Relaxed structures from a DFT study of interstitial Si in Ta3N5 (Cmcm)

They can include metastable forms and reference structures, such as a clean host or a free molecule. Learned potentials proposed many of the starting structures, and made any amorphous part.

A periodic cell (N50SiTa30, charge +2), relaxed in r2SCAN:
81
Lattice="0 -10.2616 0 0 0 10.2984 -9.6807 -5.1308 0" pbc="T T T"
Ta -7.733 -11.627 0.646
Ta -3.874 -11.619 0.61
Ta -5.794 -6.483 0.605
Ta -1.934 -6.492 0.644
Ta -9.676 -6.44 0.625
N 0 -7.119 0.655
N -5.803 -12.227 0.753
N -7.746 -7.078 0.763
N -3.875 -7.094 0.758
N -1.93 -1.95 0.761
N -7.669 -9.757 1.236
N -3.888 -9.772 1.221
N 0 -9.731 1.22
N -5.803 -4.641 1.223
N -2 -4.626 1.239
Ta -7.742 -8.189 2.516
Ta -0.01 -8.156 2.522
Ta -1.95 -3.061 2.52
N -7.724 -12.667 2.588
Ta -3.878 -8.243 2.551
N -5.823 -7.577 2.576
N -1.955 -7.56 2.587
Ta -5.82 -3.112 2.55
N -3.863 -2.431 2.57
N -0.004 -2.329 2.57
Si -9.679 -10.489 3.304
N -9.669 -14.832 3.946
N -8.136 -9.81 3.937
N -3.848 -9.763 3.937
N -1.547 -4.679 3.931
N -5.824 -4.632 3.936
N -5.762 -12.211 4.38
N -9.678 -12.035 4.352
N -7.76 -7.138 4.386
N -3.92 -7.071 4.379
N -1.923 -2.01 4.386
Ta -3.833 -11.619 4.522
Ta -9.677 -6.47 4.499
Ta -5.848 -6.485 4.525
Ta -7.621 -11.702 4.693
Ta -2.062 -6.568 4.691
Ta -3.902 -8.911 5.784
Ta 0 -8.914 5.774
Ta -7.763 -8.845 5.826
Ta -5.776 -3.773 5.782
Ta -1.911 -3.709 5.822
N -7.742 -13.377 5.901
N -5.819 -8.292 5.891
N -9.677 -8.217 5.934
N -1.929 -8.248 5.888
N -3.855 -3.157 5.893
N -7.588 -10.704 6.41
N -3.846 -10.745 6.378
N -5.84 -5.612 6.375
N -2.085 -5.575 6.404
N -0.002 -0.445 6.386
N -5.793 -12.966 7.72
N -9.677 -12.904 7.731
Ta -3.87 -12.273 7.731
N -7.744 -7.84 7.713
N -3.877 -7.831 7.708
Ta -5.786 -7.141 7.732
N -1.929 -2.719 7.718
Ta -7.724 -12.257 7.78
Ta -9.667 -7.128 7.758
Ta -1.935 -7.123 7.78
N -7.755 -10.735 9.091
N -3.871 -10.739 9.068
N -9.68 -5.599 9.07
N -5.791 -5.608 9.069
N -1.921 -5.603 9.091
N -7.726 -13.414 9.535
N -9.675 -8.276 9.544
N -5.813 -8.278 9.53
N -1.953 -8.283 9.53
N -3.861 -3.148 9.541
Ta -0.001 -8.856 9.647
Ta -7.746 -8.887 9.686
Ta -3.887 -8.887 9.677
Ta -5.794 -3.752 9.671
Ta -1.934 -3.75 9.681

A periodic cell (N50SiTa30, charge +4), relaxed in r2SCAN:
81
Lattice="0 -10.2616 0 0 0 10.2984 -9.6807 -5.1308 0" pbc="T T T"
Ta -7.763 -11.728 0.575
Ta -3.844 -11.724 0.567
Ta -9.668 -6.479 0.618
Ta -1.942 -6.48 0.626
Ta -5.804 -6.429 0.642
N -5.804 -12.299 0.729
N -9.673 -12.218 0.772
N -7.775 -7.126 0.773
N -3.846 -7.111 0.771
N -1.943 -1.965 0.778
Si -5.811 -9.199 1.081
N -9.661 -14.896 1.222
N -7.389 -9.823 1.205
N -4.232 -9.823 1.204
N -1.968 -4.635 1.223
N -5.81 -4.637 1.254
N -5.807 -7.926 2.319
Ta -9.653 -13.378 2.582
N -7.734 -12.663 2.577
N -1.881 -7.564 2.58
Ta -5.815 -3.105 2.586
Ta -1.978 -3.117 2.585
N -3.888 -2.402 2.585
N -0.06 -2.427 2.592
Ta -7.899 -8.222 2.657
Ta -3.727 -8.223 2.66
N -7.873 -9.777 3.921
N -3.724 -9.775 3.923
N -0.007 -9.766 3.934
N -5.808 -4.645 3.946
N -1.915 -4.638 3.935
N -7.707 -7.071 4.297
N -3.913 -7.072 4.298
N -5.813 -12.24 4.407
N -0.009 -7.095 4.404
N -1.933 -1.963 4.406
Ta -7.761 -11.64 4.528
Ta -3.859 -11.642 4.525
Ta -1.917 -6.468 4.55
Ta -0.024 -1.339 4.544
Ta -5.81 -6.444 4.637
Ta -7.731 -8.904 5.752
Ta -3.882 -8.906 5.753
Ta -0.021 -8.868 5.769
Ta -5.811 -3.684 5.77
Ta -1.916 -3.737 5.773
N -7.757 -13.4 5.911
N -9.645 -8.263 5.922
N -5.807 -8.267 5.916
N -1.968 -8.267 5.93
N -3.857 -3.134 5.905
N -7.675 -10.727 6.368
N -3.962 -10.728 6.369
N -5.806 -5.605 6.404
N -1.946 -5.596 6.377
N -0.006 -0.464 6.378
N -5.806 -12.966 7.727
Ta -7.752 -12.247 7.7
Ta -3.85 -12.248 7.695
N -0.001 -7.803 7.719
Ta -5.804 -7.107 7.734
Ta -1.893 -7.11 7.714
N -1.929 -2.673 7.716
Ta -0.03 -1.979 7.705
N -7.713 -7.851 7.78
N -3.901 -7.848 7.78
N -7.925 -10.748 9.078
N -3.679 -10.747 9.076
N -5.813 -5.651 9.109
N -9.649 -5.608 9.078
N -1.948 -5.608 9.077
N -7.736 -13.391 9.537
Ta -7.881 -8.875 9.539
Ta -3.747 -8.875 9.538
N -1.892 -8.287 9.548
N -0.048 -3.156 9.544
N -3.88 -3.13 9.532
Ta -9.664 -14.027 9.678
N -5.807 -8.453 9.744
Ta -1.962 -3.768 9.68
Ta -5.813 -3.729 9.655

A periodic cell (N50SiTa30), relaxed in r2SCAN:
81
Lattice="0 -10.2616 0 0 0 10.2984 -9.6807 -5.1308 0" pbc="T T T"
Ta -7.771 -11.597 0.585
Ta -3.853 -11.64 0.605
Ta -5.811 -6.544 0.637
Ta -1.923 -6.521 0.628
Ta -0.018 -1.386 0.586
N -5.819 -12.178 0.737
N -7.773 -7.144 0.695
N 0 -7.129 0.721
N -1.94 -2 0.741
N -3.869 -7.104 0.787
N -7.804 -9.762 1.203
N -3.816 -9.8 1.208
N -0.029 -9.794 1.195
N -1.937 -4.663 1.22
N -5.84 -4.616 1.243
Ta -9.624 -13.38 2.565
Ta -5.882 -13.157 2.559
N -7.789 -12.404 2.561
Ta -7.772 -8.269 2.568
Ta -3.863 -8.289 2.563
N -5.795 -7.797 2.568
N -1.875 -7.579 2.565
Si -7.118 -5.057 2.569
Ta -1.943 -3.12 2.566
N -3.863 -2.406 2.568
N -0.015 -2.416 2.568
N -7.828 -9.763 3.93
N -3.812 -9.801 3.929
N -0.036 -9.797 3.936
N -1.926 -4.665 3.916
N -5.845 -4.633 3.9
N -3.866 -7.108 4.347
N -9.679 -12.266 4.411
N -5.824 -12.187 4.392
N -7.766 -7.149 4.439
N -1.942 -2.002 4.396
Ta -7.772 -11.592 4.55
Ta -3.86 -11.644 4.526
Ta -5.803 -6.557 4.524
Ta -1.924 -6.522 4.51
Ta -0.02 -1.386 4.542
Ta -7.76 -8.878 5.785
Ta -3.864 -8.91 5.76
Ta -0.004 -8.909 5.768
Ta -5.814 -3.78 5.774
Ta -1.951 -3.787 5.758
N -7.741 -13.44 5.915
N -5.797 -8.29 5.887
N -1.94 -8.305 5.908
N -3.887 -3.179 5.895
N -0.018 -3.186 5.928
N -3.888 -10.756 6.373
N -7.721 -10.739 6.386
N -5.799 -5.635 6.361
N -1.951 -5.634 6.363
N -0.01 -0.5 6.377
N -5.809 -12.995 7.718
Ta -7.742 -12.288 7.719
Ta -3.867 -12.286 7.715
N -3.872 -7.853 7.72
N -7.739 -7.827 7.715
N -0.003 -7.835 7.717
Ta -5.792 -7.16 7.721
Ta -1.931 -7.159 7.717
N -1.959 -2.709 7.715
Ta -0.013 -2.033 7.717
N -7.761 -10.735 9.038
N -3.878 -10.753 9.058
N -5.798 -5.636 9.084
N -1.943 -5.633 9.068
N -0.016 -0.495 9.05
N -7.739 -13.432 9.522
N -1.942 -8.302 9.53
N -3.886 -3.177 9.537
N -0.021 -3.18 9.508
N -5.801 -8.29 9.552
Ta -5.811 -3.779 9.648
Ta -7.759 -8.879 9.654
Ta -3.87 -8.904 9.669
Ta -0.009 -8.905 9.661
Ta -1.951 -3.788 9.671

A periodic cell (N50SiTa30, charge +1, atomic moments summing to 0.7 μB), relaxed in r2SCAN:
81
Lattice="0 -10.2616 0 0 0 10.2984 -9.6807 -5.1308 0" pbc="T T T"
Ta -7.763 -11.608 0.607
Ta -3.847 -11.63 0.601
Ta -5.788 -6.58 0.551
Ta -1.921 -6.509 0.617
Ta -0.015 -1.385 0.581
N -7.757 -7.122 0.697
N 0 -7.115 0.738
N -1.938 -1.989 0.741
N -5.808 -12.209 0.751
N -3.862 -7.105 0.765
N -7.76 -9.76 1.211
N -3.848 -9.788 1.212
N -0.029 -9.79 1.198
N -1.937 -4.656 1.217
N -5.974 -4.649 1.265
Ta -9.676 -13.377 2.565
Ta -5.812 -13.196 2.559
N -7.769 -12.536 2.566
Ta -3.872 -8.263 2.563
Ta -7.761 -8.233 2.566
N -5.796 -7.638 2.569
N -1.912 -7.57 2.566
Si -7.228 -5.121 2.568
Ta -1.926 -3.124 2.566
N -3.852 -2.416 2.568
N -0.006 -2.433 2.568
N -7.771 -9.759 3.924
N -3.842 -9.789 3.927
N -0.026 -9.792 3.932
N -5.996 -4.662 3.878
N -1.928 -4.658 3.917
N -5.81 -12.217 4.381
N -7.75 -7.12 4.433
N -3.86 -7.105 4.368
N 0.001 -7.12 4.395
N -1.94 -1.992 4.394
Ta -7.762 -11.607 4.529
Ta -3.853 -11.634 4.531
Ta -1.922 -6.508 4.521
Ta -0.017 -1.385 4.55
Ta -5.782 -6.592 4.608
Ta -7.766 -8.897 5.779
Ta -3.847 -8.915 5.769
Ta -0.002 -8.904 5.765
Ta -5.826 -3.769 5.768
Ta -1.951 -3.781 5.761
N -7.746 -13.422 5.909
N -5.795 -8.286 5.896
N -1.934 -8.301 5.906
N -3.891 -3.178 5.89
N -0.011 -3.183 5.919
N -3.88 -10.76 6.375
N -7.732 -10.745 6.377
N -5.751 -5.618 6.377
N -1.946 -5.628 6.366
N -0.011 -0.496 6.375
N -5.816 -13.015 7.716
Ta -7.746 -12.289 7.721
Ta -3.865 -12.299 7.714
N -3.865 -7.855 7.721
N -7.734 -7.821 7.716
N 0 -7.838 7.717
Ta -5.785 -7.16 7.723
Ta -1.927 -7.154 7.718
N -1.954 -2.711 7.714
Ta 0 -2.031 7.716
N -3.871 -10.758 9.056
N -7.76 -10.743 9.053
N -5.762 -5.619 9.065
N -1.94 -5.627 9.066
N -0.007 -0.493 9.051
N -7.743 -13.417 9.529
N -5.798 -8.287 9.544
N -1.936 -8.301 9.532
N -3.89 -3.176 9.541
N -0.014 -3.179 9.513
Ta -7.765 -8.895 9.655
Ta -3.852 -8.91 9.662
Ta -0.007 -8.903 9.661
Ta -5.822 -3.766 9.655
Ta -1.951 -3.78 9.668

A periodic cell (N50SiTa30, charge +3, atomic moments summing to 0.6 μB), relaxed in r2SCAN:
81
Lattice="0 -10.2616 0 0 0 10.2984 -9.6807 -5.1308 0" pbc="T T T"
Ta -7.728 -11.631 0.645
Ta -3.881 -11.62 0.608
Ta -9.676 -6.473 0.606
Ta -5.789 -6.486 0.602
Ta -1.943 -6.498 0.643
N 0 -7.095 0.743
N -5.805 -12.229 0.752
N -7.743 -7.082 0.755
N -3.873 -7.096 0.756
N -1.933 -1.952 0.755
N -7.701 -9.76 1.246
N -3.887 -9.774 1.216
N -0.002 -9.759 1.214
N -5.801 -4.644 1.216
N -1.976 -4.63 1.247
Ta -3.877 -8.257 2.545
Ta -0.008 -8.251 2.519
Ta -7.73 -8.178 2.508
Ta -5.819 -3.125 2.542
Ta -1.959 -3.049 2.509
N -7.732 -12.695 2.584
N -5.816 -7.569 2.57
N -1.948 -7.574 2.588
N -3.867 -2.426 2.562
N -0.001 -2.341 2.568
Si -9.678 -10.397 3.456
N -8.129 -9.783 3.941
N -3.845 -9.761 3.939
N -1.546 -4.651 3.939
N -5.818 -4.631 3.935
N -9.667 -14.844 3.966
N -9.679 -11.986 4.268
N -5.755 -12.206 4.368
N -7.759 -7.142 4.392
N -3.926 -7.071 4.373
N -1.924 -2.012 4.388
Ta -3.826 -11.618 4.522
Ta -9.679 -6.493 4.507
Ta -5.852 -6.486 4.522
Ta -7.602 -11.716 4.663
Ta -2.076 -6.587 4.661
Ta -3.9 -8.911 5.787
Ta -0.001 -8.93 5.804
Ta -5.781 -3.779 5.78
Ta -1.93 -3.702 5.848
N -7.754 -13.363 5.87
Ta -7.751 -8.832 5.851
N -5.811 -8.29 5.894
N -9.678 -8.216 5.939
N -1.918 -8.234 5.863
N -3.864 -3.155 5.894
N -7.577 -10.709 6.384
N -3.844 -10.744 6.376
N -5.849 -5.611 6.374
N -2.097 -5.579 6.383
N -0.01 -0.453 6.396
N -5.807 -12.964 7.715
N -9.675 -12.907 7.723
Ta -3.883 -12.268 7.735
N -7.739 -7.839 7.718
N -3.862 -7.828 7.708
Ta -5.775 -7.137 7.735
N -1.934 -2.715 7.72
Ta -7.728 -12.241 7.774
Ta -9.669 -7.132 7.757
Ta -1.93 -7.108 7.777
N -7.761 -10.731 9.091
N -3.871 -10.74 9.065
N -9.678 -5.59 9.066
N -5.794 -5.608 9.065
N -1.911 -5.599 9.092
N -7.738 -13.402 9.539
N -9.677 -8.274 9.542
N -5.807 -8.284 9.529
N -1.94 -8.272 9.535
N -3.868 -3.153 9.537
Ta -7.741 -8.884 9.684
Ta -3.877 -8.889 9.671
Ta 0 -8.862 9.657
Ta -5.803 -3.754 9.667
Ta -1.939 -3.75 9.683

A periodic cell (N50SiTa30, charge +3, atomic moments summing to 0.8 μB), relaxed in r2SCAN:
81
Lattice="0 -10.2616 0 0 0 10.2984 -9.6807 -5.1308 0" pbc="T T T"
Si -5.756 -6.515 0.359
Ta -9.634 -6.601 0.506
Ta -7.724 -11.689 0.582
Ta -3.83 -11.668 0.585
Ta -2.031 -6.541 0.627
N -9.67 -12.282 0.723
N -5.772 -12.343 0.721
N -1.881 -1.947 0.736
N -4.027 -7.009 0.775
N -7.518 -6.931 0.845
N -9.273 -14.975 1.245
N -7.734 -9.814 1.151
N -3.849 -9.809 1.193
N -1.904 -4.668 1.181
N -6.004 -4.82 1.26
Ta -9.626 -13.344 2.513
N -7.699 -12.633 2.533
Ta -3.9 -8.28 2.541
N -1.926 -7.594 2.513
N -9.567 -7.534 2.495
Ta -7.642 -5.54 2.533
Ta -5.764 -3.158 2.502
Ta -1.879 -3.135 2.524
N -3.821 -2.538 2.528
Ta -7.657 -8.389 2.551
N -5.788 -7.682 2.74
N -9.297 -14.985 3.829
N -3.847 -9.823 3.911
N -6.117 -4.746 3.875
N -1.834 -4.677 3.896
N -7.679 -9.821 3.958
N -7.719 -6.977 4.248
N -9.63 -12.322 4.34
N -5.764 -12.333 4.338
N -1.905 -1.994 4.323
N -3.789 -7.123 4.372
Ta -7.685 -11.698 4.506
Ta -3.84 -11.678 4.497
Ta -1.875 -6.539 4.488
Ta -5.69 -6.647 4.604
Ta -0.006 -1.445 4.582
Ta -3.807 -8.965 5.75
Ta -5.775 -3.805 5.75
Ta -1.896 -3.828 5.733
Ta -9.623 -14.038 5.752
Ta -7.705 -8.977 5.787
N -7.696 -13.424 5.901
N -9.619 -8.288 5.858
N -5.778 -8.312 5.866
N -1.88 -8.343 5.87
N -3.827 -3.221 5.872
N -3.839 -10.811 6.349
N -1.871 -5.665 6.345
N -0.052 -0.494 6.345
N -7.728 -10.784 6.38
N -5.648 -5.63 6.388
N -9.648 -13.053 7.71
N -5.762 -13.072 7.714
Ta -7.69 -12.333 7.708
N -3.841 -7.898 7.697
N -7.693 -7.843 7.695
Ta -9.63 -7.158 7.702
Ta -1.919 -7.191 7.711
Ta -5.748 -7.149 7.722
N -1.87 -2.739 7.701
Ta -3.798 -2.073 7.7
N -7.63 -10.769 9.018
N -3.889 -10.786 9.044
N -1.907 -5.658 9.043
N -0.048 -0.489 9.043
N -5.728 -5.666 9.113
N -7.712 -13.425 9.51
N -3.818 -3.211 9.529
Ta -9.651 -14.023 9.637
Ta -7.655 -8.959 9.622
N -9.588 -8.285 9.551
N -1.933 -8.317 9.568
N -5.782 -8.216 9.598
Ta -5.775 -3.791 9.624
Ta -1.894 -3.82 9.636
Ta -3.875 -8.935 9.659

A periodic cell (N100SiTa60, charge +2), relaxed in r2SCAN:
161
Lattice="5.8084 -5.1308 10.2984 5.8084 -5.1308 -10.2984 13.553 5.1308 0" pbc="T T T"
Ta 15.498 -1.359 -9.685
N 13.564 -1.969 -9.54
N 5.811 -4.608 -9.079
Ta 9.693 -3.104 -7.74
Ta 13.562 -3.107 -7.724
N 11.634 -2.416 -7.73
N 15.498 -2.414 -7.727
N 13.575 -4.651 -6.377
N 5.814 -4.562 -6.359
N 9.696 -4.627 -6.36
N 15.487 0.506 -6.363
N 13.577 -1.975 -5.91
N 9.738 -1.946 -5.912
N 17.436 -1.945 -5.921
N 21.297 -1.945 -5.918
Ta 9.681 -6.49 -5.775
Ta 11.671 -1.353 -5.769
Ta 15.508 -1.356 -5.78
Ta 19.366 -1.326 -5.802
Ta 7.879 -1.45 -5.608
Ta 5.813 -3.768 -4.528
Ta 9.732 -3.779 -4.513
Ta 13.58 -3.765 -4.535
Ta 17.44 -3.751 -4.541
Ta 15.45 1.354 -4.513
N 11.639 -3.164 -4.386
N 3.874 -3.119 -4.403
N 7.753 -3.121 -4.399
N 15.506 -3.146 -4.395
N 19.363 -3.104 -4.409
N 13.545 1.974 -4.393
N 9.684 -5.61 -3.917
N 13.58 -5.617 -3.929
N 7.918 -0.454 -3.888
N 11.639 -0.481 -3.924
N 15.496 -0.478 -3.918
N 19.363 -0.441 -3.92
N 11.621 -7.824 -2.587
Ta 9.675 -7.153 -2.575
Ta 13.55 -7.142 -2.575
N 5.812 -2.651 -2.57
N 9.69 -2.71 -2.568
N 13.563 -2.706 -2.575
N 17.432 -2.693 -2.581
N 21.291 -2.694 -2.584
Ta 11.631 -2.014 -2.568
Ta 15.501 -2.017 -2.574
Ta 19.363 -2.006 -2.573
N 11.616 2.442 -2.583
N 15.489 2.427 -2.576
Ta 13.557 3.125 -2.569
Ta 3.869 -1.998 -2.516
Ta 7.759 -2.002 -2.517
N 9.683 -5.613 -1.226
N 13.559 -5.615 -1.229
N 17.434 -5.6 -1.227
N 21.3 -5.606 -1.234
N 3.905 -0.472 -1.212
N 7.728 -0.472 -1.212
N 11.618 -0.473 -1.23
N 15.491 -0.473 -1.228
N 19.36 -0.466 -1.233
N 9.672 -8.29 -0.775
N 13.575 -8.289 -0.776
N 7.748 -3.153 -0.754
N 11.625 -3.158 -0.754
N 15.496 -3.15 -0.764
N 3.87 -3.149 -0.753
N 19.361 -3.141 -0.769
N 9.682 1.982 -0.768
N 13.551 1.979 -0.763
Ta 11.624 -8.876 -0.648
Ta 5.809 -3.754 -0.619
Ta 9.69 -3.768 -0.635
Ta 13.566 -3.764 -0.641
Ta 21.295 -3.754 -0.629
Ta 17.43 -3.748 -0.623
Ta 7.752 1.386 -0.603
Ta 11.621 1.384 -0.624
Ta 15.476 1.381 -0.618
N 11.621 -7.122 0.638
Ta 9.677 -6.502 0.617
Ta 13.564 -6.5 0.623
Ta 17.441 -6.488 0.62
Ta 3.866 -1.36 0.636
Ta 7.728 -1.356 0.626
Ta 19.36 -1.356 0.613
Ta 11.619 -1.344 0.613
Ta 15.505 -1.349 0.603
Ta 13.553 3.805 0.621
N 21.294 -1.964 0.746
N 15.503 -7.095 0.751
N 5.807 -1.957 0.767
N 9.681 -1.957 0.763
N 13.556 -1.958 0.758
N 17.425 -1.956 0.755
N 11.623 3.176 0.754
N 15.486 3.173 0.759
N 5.808 -4.635 1.219
N 9.617 -4.636 1.227
N 13.634 -4.634 1.223
N 17.435 -4.636 1.22
N 21.291 -4.639 1.219
N 3.872 0.493 1.232
N 7.75 0.49 1.23
N 11.619 0.5 1.219
N 15.484 0.494 1.225
Ta 11.618 -8.143 2.52
Ta 9.675 -3.073 2.513
Ta 13.566 -3.071 2.509
Ta 21.29 -3.109 2.549
N 9.66 -7.55 2.586
N 13.583 -7.545 2.587
Ta 5.796 -3.107 2.572
Ta 17.432 -3.108 2.563
N 3.868 -2.419 2.576
N 7.75 -2.447 2.573
N 11.62 -2.366 2.56
N 15.485 -2.444 2.568
N 19.355 -2.415 2.565
Ta 11.62 2.034 2.567
Ta 15.478 2.032 2.571
N 13.554 2.737 2.575
Si 11.623 -5.378 3.31
N 10.086 -4.691 3.928
N 13.161 -4.692 3.93
N 5.784 -4.636 3.917
N 17.449 -4.638 3.921
N 11.623 0.49 3.915
N 15.46 0.494 3.917
N 11.622 -6.916 4.363
N 5.815 -1.959 4.382
N 9.687 -2.027 4.388
N 13.55 -2.026 4.385
N 17.402 -1.963 4.381
N 21.247 -1.94 4.382
Ta 7.748 -1.371 4.531
Ta 11.618 -1.364 4.518
Ta 15.475 -1.357 4.528
Ta 19.311 -1.35 4.529
Ta 9.551 -6.58 4.689
Ta 5.802 -3.753 5.763
Ta 17.421 -3.762 5.769
Ta 9.694 -3.718 5.826
Ta 13.548 -3.72 5.825
Ta 15.481 1.387 5.758
N 7.748 -3.163 5.894
N 15.487 -3.156 5.893
N 3.866 -3.145 5.901
N 11.623 -3.135 5.941
N 9.517 -5.584 6.407
N 11.637 -0.469 6.366
N 15.471 -0.47 6.364
N 19.335 -0.473 6.369
N 9.691 -2.709 7.706
N 13.56 -2.71 7.709
Ta 11.628 -1.992 7.731
Ta 15.507 -1.998 7.722
N 19.372 -0.483 9.069
N 11.628 -3.144 9.531
Ta 9.694 -3.749 9.693

A periodic cell (N100SiTa60, charge +4), relaxed in r2SCAN:
161
Lattice="5.8084 -5.1308 10.2984 5.8084 -5.1308 -10.2984 13.553 5.1308 0" pbc="T T T"
Ta 15.482 -1.381 -9.676
N 13.544 -1.99 -9.54
N 5.808 -4.66 -9.067
Ta 9.678 -3.103 -7.703
Ta 13.53 -3.122 -7.72
N 11.607 -2.421 -7.713
N 15.461 -2.424 -7.714
N 5.803 -4.658 -6.369
N 9.677 -4.652 -6.363
N 13.561 -4.658 -6.371
N 15.484 0.468 -6.372
N 21.332 -1.945 -6.004
N 9.676 -1.991 -5.879
N 13.545 -1.987 -5.895
N 17.414 -1.972 -5.904
Ta 7.734 -1.375 -5.767
Ta 11.623 -1.372 -5.761
Ta 15.477 -1.388 -5.765
Ta 19.317 -1.373 -5.751
Ta 9.679 -6.451 -5.653
Ta 5.804 -3.768 -4.557
Ta 15.503 1.352 -4.559
Ta 13.548 -3.762 -4.523
Ta 17.431 -3.774 -4.518
Ta 9.679 -3.711 -4.521
N 3.875 -3.167 -4.367
N 7.727 -3.165 -4.355
N 11.615 -3.16 -4.379
N 15.491 -3.17 -4.387
N 19.38 -3.152 -4.405
N 13.572 1.98 -4.38
N 9.675 -5.612 -3.915
N 13.539 -5.625 -3.923
N 7.748 -0.489 -3.916
N 11.64 -0.477 -3.919
N 15.514 -0.488 -3.92
N 19.344 -0.489 -3.924
N 11.615 -7.866 -2.582
Ta 13.547 -7.166 -2.577
N 9.691 -2.687 -2.572
N 13.562 -2.722 -2.578
N 17.438 -2.694 -2.569
N 21.306 -2.742 -2.586
Ta 3.869 -1.969 -2.587
Ta 7.792 -1.992 -2.581
Ta 11.642 -2.007 -2.572
Ta 15.487 -2.018 -2.602
Ta 19.386 -2.023 -2.6
N 11.611 2.437 -2.577
Ta 13.501 3.127 -2.586
Ta 9.685 -7.18 -2.545
N 5.782 -2.72 -2.507
N 15.51 2.405 -2.51
N 9.71 -5.64 -1.227
N 13.563 -5.633 -1.23
N 17.42 -5.632 -1.226
N 21.28 -5.625 -1.233
N 3.87 -0.533 -1.176
N 7.756 -0.496 -1.21
N 11.598 -0.495 -1.216
N 15.31 -0.505 -1.219
N 19.55 -0.506 -1.223
N 9.686 -8.308 -0.761
N 13.552 -8.303 -0.764
Ta 5.945 -3.761 -0.758
N 11.638 -3.173 -0.767
N 19.371 -3.153 -0.75
Ta 15.355 1.37 -0.756
N 13.498 1.943 -0.751
N 9.659 1.973 -0.772
N 7.801 -3.193 -0.75
N 15.495 -3.154 -0.749
Ta 11.629 -8.904 -0.615
Ta 9.735 -3.79 -0.606
Ta 13.549 -3.795 -0.629
Ta 17.43 -3.787 -0.631
Ta 21.316 -3.794 -0.626
Ta 7.73 1.369 -0.614
Ta 11.561 1.351 -0.601
N 3.873 -3.334 -0.543
Ta 9.698 -6.521 0.624
Ta 13.556 -6.513 0.625
Ta 17.428 -6.511 0.621
Ta 15.473 -1.495 0.571
Ta 19.382 -1.493 0.57
Ta 7.753 -1.36 0.623
Ta 11.607 -1.384 0.621
Ta 3.873 -1.312 0.645
Ta 13.543 3.764 0.62
N 15.489 -7.15 0.744
N 17.432 -2.02 0.74
N 11.627 -7.128 0.759
N 5.846 -1.994 0.78
N 9.695 -2.008 0.768
N 13.551 -1.97 0.776
N 21.312 -1.967 0.775
N 11.595 3.136 0.766
N 15.452 3.134 0.78
Si 17.427 1.05 1.084
N 5.45 -4.707 1.199
N 9.725 -4.674 1.229
N 13.56 -4.66 1.217
N 17.425 -4.667 1.22
N 21.309 -4.655 1.217
N 15.852 0.422 1.2
N 7.74 0.477 1.232
N 11.571 0.465 1.232
N 3.869 0.482 1.265
N 3.874 -2.811 2.318
Ta 11.625 -8.255 2.568
N 9.693 -7.568 2.58
N 13.556 -7.551 2.583
Ta 9.739 -3.144 2.576
Ta 13.555 -3.137 2.584
Ta 17.43 -3.137 2.574
Ta 21.311 -3.133 2.572
N 7.814 -2.469 2.587
N 11.634 -2.438 2.587
N 15.494 -2.449 2.567
N 19.374 -2.443 2.565
Ta 11.553 1.994 2.576
N 13.484 2.664 2.586
Ta 5.964 -3.109 2.672
Ta 15.336 2.021 2.672
N 5.957 -4.668 3.92
N 9.699 -4.67 3.946
N 13.547 -4.665 3.926
N 17.43 -4.653 3.926
N 11.602 0.476 3.938
N 15.355 0.463 3.917
N 5.774 -1.948 4.299
N 11.616 -7.123 4.397
N 9.69 -1.982 4.403
N 13.555 -1.998 4.396
N 17.434 -1.964 4.371
N 21.309 -2 4.387
Ta 9.684 -6.526 4.517
Ta 11.625 -1.372 4.54
Ta 15.482 -1.402 4.521
Ta 19.377 -1.404 4.513
Ta 7.783 -1.357 4.553
Ta 5.812 -3.788 5.779
Ta 9.679 -3.768 5.768
Ta 13.55 -3.764 5.77
Ta 17.432 -3.766 5.764
Ta 15.5 1.336 5.78
N 3.878 -3.168 5.891
N 7.737 -3.164 5.9
N 11.61 -3.178 5.913
N 15.495 -3.161 5.901
N 9.667 -5.641 6.399
N 11.633 -0.492 6.382
N 15.527 -0.494 6.364
N 19.319 -0.493 6.368
N 9.672 -2.739 7.732
N 13.548 -2.712 7.716
Ta 11.621 -2.032 7.72
Ta 15.48 -2.025 7.719
N 19.361 -0.5 9.08
N 11.611 -3.177 9.531
Ta 9.68 -3.734 9.675
